Pt9Cd2In (P-3m1)

This crystal was derived from Pt3In (Pm-3m) by replacing 66.7% of the In by Cd in an ordered pattern.

We optimised the atoms and lattice with plane-wave r2SCAN in our DFT code, keeping the symmetry. For comparison we relaxed it with the hybrid HSE06 (our DFT code), PBEsol (our DFT code) and the hybrid HSEsol+SOC (our DFT code).

Computing times, on virtual CPUs of a shared AMD EPYC server
Method | k-points | One run
r2SCAN (our DFT code) | 7×7×5 | 66 s on 1 CPU
PBEsol (our DFT code) | 7×7×5 | 56 s on 1 CPU
MS-PBEl (VASP) | 7×7×5 | not given
HSEsol+SOC (our DFT code) | 7×7×5 | 9.5 min on 16 CPUs
HSE06 (our DFT code) | 7×7×5 | 81 s on 12 CPUs
One run is the wall time to compute the 12-atom cell from scratch, at fixed geometry with those k-points, plus any analysis of its bands, orbitals and charges, which differs between methods.

HSE06 tends to make a metal's bands too wide and its moments too large, so a GGA is often nearer to measurement. HSEsol+SOC tends to make a metal's bands too wide and its moments too large, so a GGA is often nearer to measurement. HSEsol is HSE06's screened hybrid on PBEsol in place of PBE. The density of states is a broadened average over interpolated bands, and can be 20% or more from the value at the Fermi level itself.

The crystal is trigonal (P-3m1). Its primitive cell in extended XYZ format, in Å:
12
Lattice="4.0085 0 4.0085 0 4.0085 4.0085 -4.0068 -4.0068 4.0068" pbc="T T T"
Cd -3.998 -3.998 3.998
Cd -0.008 -0.008 8.025
In 0.001 0.001 4.008
Pt 0 1.997 2.011
Pt 0.001 2.005 6.012
Pt 0.001 -1.996 6.005
Pt 1.997 0 2.011
Pt 2.005 0.001 6.012
Pt -1.996 0.001 6.005
Pt -1.996 -1.996 4.007
Pt 1.997 1.997 4.009
Pt 2.005 2.005 8.016

Property | r2SCAN | HSE06 | PBEsol | HSEsol+SOC
Formation energy (eV/atom) | −0.298 | −0.354 | −0.241 | n/a
Volume per atom (Å³) | 16.10 | 16.00 | 15.80 | 15.57
Bulk modulus (GPa) | n/a | n/a | 226 | n/a
Density of states within 0.4 eV of E_F (states/eV per atom) | 0.79 | 0.66 | 0.81 | 0.64
Shear modulus (GPa) | n/a | n/a | 66 | n/a
Debye temperature from elasticity (K) | n/a | n/a | 254 | n/a

It has no band gap in r2SCAN, and the states at the Fermi level are mainly Pt d. It has none in HSEsol+SOC or HSE06 either.

At 0 K, r2SCAN finds no imaginary vibration at the zone centre. Its r2SCAN energy of mixing from Pt3In and Pt3Cd in the Pm-3m structure is +4 meV/atom.